Relaxed structures: LaCuO2

In LaCuO2, every O atom was replaced by S or Se. Each began in the structure of LaCuO2, and the atoms and the lattice relaxed within its symmetry.

LaCuO2 (P63/mmc), relaxed in HSE06 (VASP):
{"group": "P6_3/mmc", "cell": {"a": 3.824, "c": 11.389}, "sites": [["Cu", "2c", "1/3", "2/3", 0.25], ["La", "2a", 0, 0, 0], ["O", "4f", "1/3", "2/3", 0.0908]]}

LaCuO2 (P63/mmc), relaxed in PBEsol (VASP):
{"group": "P6_3/mmc", "cell": {"a": 3.818, "c": 11.213}, "sites": [["Cu", "2c", "1/3", "2/3", 0.25], ["La", "2a", 0, 0, 0], ["O", "4f", "1/3", "2/3", 0.0899]]}

LaCuO2 (P63/mmc), relaxed in AM05 (Quantum ESPRESSO):
{"group": "P6_3/mmc", "cell": {"a": 3.833, "c": 11.218}, "sites": [["Cu", "2c", "1/3", "2/3", 0.25], ["La", "2a", 0, 0, 0], ["O", "4f", "1/3", "2/3", 0.0901]]}

LaCuS2 (P63/mmc), relaxed in HSE06 (VASP):
{"group": "P6_3/mmc", "cell": {"a": 4.412, "c": 14.062}, "sites": [["Cu", "2c", "1/3", "2/3", 0.25], ["La", "2a", 0, 0, 0], ["S", "4f", "1/3", "2/3", 0.0981]]}

LaCuS2 (P63/mmc), relaxed in PBEsol (VASP):
{"group": "P6_3/mmc", "cell": {"a": 4.385, "c": 13.789}, "sites": [["Cu", "2c", "1/3", "2/3", 0.25], ["La", "2a", 0, 0, 0], ["S", "4f", "1/3", "2/3", 0.0977]]}

LaCuS2 (P63/mmc), relaxed in r2SCAN (VASP):
{"group": "P6_3/mmc", "cell": {"a": 4.417, "c": 13.979}, "sites": [["Cu", "2c", "1/3", "2/3", 0.25], ["La", "2a", 0, 0, 0], ["S", "4f", "1/3", "2/3", 0.099]]}

LaCuS2 (P63/mmc), relaxed in AM05 (Quantum ESPRESSO):
{"group": "P6_3/mmc", "cell": {"a": 4.407, "c": 13.786}, "sites": [["Cu", "2c", "1/3", "2/3", 0.25], ["La", "2a", 0, 0, 0], ["S", "4f", "1/3", "2/3", 0.0977]]}

LaCuSe2 (P63/mmc), unstable to distortion according to a learned potential, relaxed in HSE06 (VASP):
{"group": "P6_3/mmc", "cell": {"a": 4.562, "c": 14.936}, "sites": [["Cu", "2c", "1/3", "2/3", 0.25], ["La", "2a", 0, 0, 0], ["Se", "4f", "1/3", "2/3", 0.0986]]}

LaCuSe2 (P63/mmc), unstable to distortion according to a learned potential, relaxed in PBEsol (VASP):
{"group": "P6_3/mmc", "cell": {"a": 4.528, "c": 14.679}, "sites": [["Cu", "2c", "1/3", "2/3", 0.25], ["La", "2a", 0, 0, 0], ["Se", "4f", "1/3", "2/3", 0.0984]]}

LaCuSe2 (P63/mmc), unstable to distortion according to a learned potential, relaxed in r2SCAN (VASP):
{"group": "P6_3/mmc", "cell": {"a": 4.561, "c": 14.855}, "sites": [["Cu", "2c", "1/3", "2/3", 0.25], ["La", "2a", 0, 0, 0], ["Se", "4f", "1/3", "2/3", 0.0995]]}

LaCuSe2 (P63/mmc), unstable to distortion according to a learned potential, relaxed in AM05 (Quantum ESPRESSO):
{"group": "P6_3/mmc", "cell": {"a": 4.555, "c": 14.659}, "sites": [["Cu", "2c", "1/3", "2/3", 0.25], ["La", "2a", 0, 0, 0], ["Se", "4f", "1/3", "2/3", 0.0983]]}
